Co21B6Sb2 (Fm-3m)

The starting structure is Materials Project mp-505544.

Method
VASP relaxed the atoms and the lattice in PBE, with PBE PAW potentials (B, Co, Sb), a 520 eV cutoff, Gaussian smearing of 0.1 eV and 4×4×4 k-points along the computed cell's own vectors. The spins are collinear and spin–orbit coupling is left out, so no moment has an orbital part. An atom's moment is the part within a sphere round it, so the atoms' moments needn't add up to the cell's. In a test, such moments on V to Ni lay typically 0.2 to 0.4 μB from measured ordered moments.

Computing times, on virtual CPUs of a shared Intel Xeon server
Method | k-points | Work | Runs | Total CPU time
PBE (VASP) | 4×4×4 | 1 cell of 29 atoms, relaxed | 2 | 33 min
A total includes any relaxation, mostly from another method's geometry, and further runs for band edges, spin states, other properties or references, whose cells and meshes can differ.

The PBE formation energy is against the pure elements, each relaxed by the same method, and has no fitted corrections. In a test on known compounds, such values lay typically 0.05 eV per atom from measured enthalpies, and over 0.18 in one case of ten. It doesn't show whether the crystal is stable against other compounds.

Structure
The crystal is cubic (Fm-3m). Its 29-atom cell in extended XYZ format, in Å:
29
Lattice="0 5.2723 5.2723 5.2723 0 5.2723 5.2723 5.2723 0" pbc="T T T"
B 5.272 5.272 7.631
B 5.272 2.913 5.272
B 2.913 5.272 5.272
B 5.272 5.272 2.913
B 5.272 7.631 5.272
B 7.631 5.272 5.272
Co 0 0 0
Co 4.047 4.047 6.498
Co 4.047 6.498 4.047
Co 6.498 4.047 4.047
Co 6.498 6.498 6.498
Co 6.498 6.498 4.047
Co 6.498 4.047 6.498
Co 4.047 6.498 6.498
Co 4.047 4.047 4.047
Co 1.762 1.762 0
Co 1.762 5.272 3.511
Co 5.272 1.762 3.511
Co 1.762 3.511 5.272
Co 1.762 0 1.762
Co 5.272 3.511 1.762
Co 3.511 1.762 5.272
Co 3.511 5.272 1.762
Co 0 1.762 1.762
Co 3.511 3.511 0
Co 3.511 0 3.511
Co 0 3.511 3.511
Sb 7.908 7.908 7.908
Sb 2.636 2.636 2.636

Spin moments in μB, in the same order of atoms:
PBE: −0.06 −0.06 −0.06 −0.06 −0.06 −0.06 1.74 0.44 0.44 0.44 0.44 0.44 0.44 0.44 0.44 1.18 1.18 1.18 1.18 1.18 1.18 1.18 1.18 1.18 1.18 1.18 1.18 −0.03 −0.03

Results
Net spin moment of the 29-atom cell: PBE gives 18.63 μB
Formation energy: PBE gives −0.184 eV/atom
Volume: PBE gives 10.11 Å³ per atom

In PBE the state given has parallel spins, and no gap or one of under 0.1 eV. Its spins started with sizes of 2.5 μB on Co. The crystal was relaxed from a start with parallel spins. No other order was tried, so the true one is left open. The relaxation kept the symmetry of the atoms and their starting spins. Any distortions of under 0.02 Å were then averaged out.

Experiment
The measured lattice constant a is 10.594 Å (Crystallography Open Database entry 1511585, 1965), while PBE gives 10.545 Å.